Monoclinic Pd2Au3In2Ge3 from first principles

Pd2Au3In2Ge3 was derived from Pd2Au3In2Sn3 (P2/m; itself made from Au3In2 by substitution) by replacing Sn by Ge.

The geometry is from PBEsol (VASP, 500 eV cutoff) under symmetry constraints. Values from the machine-learned potential PET-OMat-S follow a separate relaxation.

Computing times, on virtual CPUs of a shared server
Method | k-points | One run
PBEsol (VASP) | 6×10×3 | 2.3 min on 4 CPUs
PET-OMat-S | n/a | under 1 s on 1 CPU
One run is the wall time to compute the 10-atom cell from scratch, at fixed geometry with those k-points, plus any analysis of its bands, orbitals and charges, which differs between methods.

The cell's proportions changed by 26% as it relaxed. A machine-learned potential finds that this structure, once disturbed, distorts and gains at least 32 meV per atom. The density of states is a broadened average over interpolated bands, and can be 20% or more from the value at the Fermi level itself.

Property | PBEsol | PET-OMat-S
Formation energy (eV/atom) | −0.140 | −0.140
Volume per atom (Å³) | 18.54 | 19.66
Density of states at E_F (states/eV per atom) | 0.39 | n/a

It has no band gap in PBEsol.

At 0 K, PET-OMat-S finds it unstable, with imaginary vibration at the zone centre (down to 25i cm⁻¹).

data_Pd2Au3In2Ge3
_symmetry_space_group_name_H-M 'P2/m'
_symmetry_Int_Tables_number 10
_cell_length_a 6.421
_cell_length_b 2.898
_cell_length_c 10.068
_cell_angle_alpha 90
_cell_angle_beta 98.33
_cell_angle_gamma 90
loop_
_atom_site_label
_atom_site_fract_x
_atom_site_fract_y
_atom_site_fract_z
Pd1 0.518 0 0.2903
In1 0.1298 0.5 0.7632
Ge1 0.3741 0.5 0.0875
Ge2 0.5 0.5 0.5
Au1 0.1575 0 0.4223
Au2 0 0 0